CaYRhGa (Amm2)

The starting structure is a calculated one from the Alexandria database (agm005206734).

The geometry is from r2SCAN (our DFT code, 500 eV cutoff) under symmetry constraints. Single-point runs followed with the hybrid HSE06 (our DFT code). Values from PBEsol (our DFT code) and the machine-learned potential PET-OMAD-S follow a separate relaxation.

Computing times, on virtual CPUs of a shared AMD EPYC server
Method | k-points | One run
r2SCAN (our DFT code) | 9×9×9 | 59 s on 1 CPU
r2SCAN (VASP) | 9×9×9 | not given
PBEsol (our DFT code) | 9×9×9 | 44 s on 1 CPU
r2SCAN (our DFT code, second run) | 9×9×9 | 29 s on 1 CPU
HSE06 (our DFT code) | 9×9×9 | 60 s on 6 CPUs
HSE12s (our DFT code) | 9×9×9 | 69 s on 6 CPUs
PET-OMAD-S | n/a | under 1 s on 1 CPU
One run is the wall time to compute the 4-atom cell from scratch, at fixed geometry with those k-points, plus any analysis of its bands, orbitals and charges, which differs between methods.

The Fermi velocity is from interpolated bands, which at times puts it 10 to 20% too low. HSE06 tends to make a metal's bands too wide and its moments too large, so a GGA is often nearer to measurement. The density of states is a broadened average over interpolated bands, and can be 20% or more from the value at the Fermi level itself.

The crystal is orthorhombic (Amm2). Its primitive cell in extended XYZ format, in Å:
4
Lattice="4.0409 0 0 0 2.0497 5.6136 0 -2.0497 5.6136" pbc="T T T"
Ca 0 0 11.217
Ga 2.02 0 4.621
Y 2.02 0 7.985
Rh 0 0 3.092

Formation energy (eV/atom): r2SCAN gives −0.662, PBEsol gives −0.598, PET-OMAD-S gives −0.599
Volume per atom (Å³): r2SCAN gives 23.25, PBEsol gives 22.49, PET-OMAD-S gives 22.50
Bulk modulus (GPa): PBEsol gives 64, PET-OMAD-S gives 59
Density of states at E_F (states/eV per atom): r2SCAN gives 0.65, HSE06 gives 0.55, PBEsol gives 0.68
Shear modulus (GPa): PBEsol gives 23, PET-OMAD-S gives 22
Debye temperature from elasticity (K): PBEsol gives 240, PET-OMAD-S gives 236
Highest phonon at Γ (cm⁻¹): PBEsol gives 218, PET-OMAD-S gives 215
Mean Fermi velocity (10⁵ m/s): r2SCAN gives 3.8, HSE06 gives 4.6, PBEsol gives 3.6

It has no band gap in r2SCAN. It has none in HSE06 or HSE12s either.

At 0 K, PBEsol finds no imaginary vibration at the zone centre.